Relaxed structures: B2NP

One point defect at a time was put into B2NP: P-on-B antisite (4-fold site); N vacancy; P-on-N antisite. The perfect cell has 36 atoms. Its lattice was held, and the atoms relaxed.

A neutral P-on-B antisite (4-fold site) in B2NP (P3m1), 36-atom cell, spin-polarized, relaxed in PBE (GPAW) (doubtful: the result may have an error that comes from the set-up or the analysis):
{"group": "R3m", "cell": {"a": 8.694, "c": 14.619}, "sites": [["B", "3a", 0, 0, 0.4564], ["B", "3a", 0, 0, 0.7898], ["B", "9b", 0.2149, 0.4299, 0.9372], ["B", "9b", 0.2204, 0.4407, 0.5979], ["B", "9b", 0.2209, 0.1105, 0.6008], ["B", "18c", 0.0011, 0.3342, 0.4581], ["N", "3a", 0, 0, 0.2482], ["N", "3a", 0, 0, 0.5664], ["N", "3a", 0, 0, 0.8986], ["N", "18c", 0.0016, 0.3315, 0.8998], ["P", "3a", 0, 0, 0.1293], ["P", "9b", 0.2131, 0.4263, 0.7299], ["P", "9b", 0.2207, 0.4414, 0.0709], ["P", "9b", 0.2216, 0.1108, 0.7346]]}

A neutral P-on-N antisite in B2NP (P3m1), 36-atom cell, relaxed in PBE (GPAW):
{"group": "R3m", "cell": {"a": 8.694, "c": 14.619}, "sites": [["B", "3a", 0, 0, 0.1065], ["B", "3a", 0, 0, 0.4538], ["B", "3a", 0, 0, 0.7915], ["B", "9b", 0.2075, 0.415, 0.9378], ["B", "9b", 0.2192, 0.1096, 0.601], ["B", "9b", 0.2192, 0.4385, 0.5997], ["B", "18c", 0.0007, 0.3322, 0.7922], ["N", "3a", 0, 0, 0.5656], ["N", "3a", 0, 0, 0.9005], ["N", "18c", 0.0089, 0.3374, 0.5675], ["P", "3a", 0, 0, 0.2343], ["P", "9b", 0.2193, 0.4385, 0.0717], ["P", "9b", 0.2194, 0.4388, 0.7339], ["P", "9b", 0.222, 0.111, 0.7359]]}
